Relaxed structures: MnPtSi2

In MnPtSi2, the spins of the Mn atoms were started parallel, alternating in sign from one plane of Mn to the next, or absent. Indices refer to the conventional cell of the ordered crystal (P21). The atoms, the lattice and the sizes of the moments relaxed in each state.

MnPtSi2 (P21), spins ferromagnetic, relaxed in PBEsol (GPAW):
{"group": "P2_1", "cell": {"a": 4.57, "b": 4.578, "c": 4.953, "beta": 90.4}, "sites": [["Mn", "2a", 0.1244, 0.5053, 0.3758], ["Pt", "2a", 0.3702, 0.7301, 0.8721], ["Si", "2a", 0.1019, 0.0145, 0.2001], ["Si", "2a", 0.3985, 0.1988, 0.6453]]}

MnPtSi2 (P21), no spin, relaxed in PBEsol (GPAW):
{"group": "P2_1", "cell": {"a": 4.566, "b": 4.543, "c": 4.976, "beta": 90.55}, "sites": [["Mn", "2a", 0.1307, 0.5061, 0.372], ["Pt", "2a", 0.367, 0.7305, 0.8731], ["Si", "2a", 0.1028, 0.0127, 0.2086], ["Si", "2a", 0.3962, 0.1994, 0.6461]]}
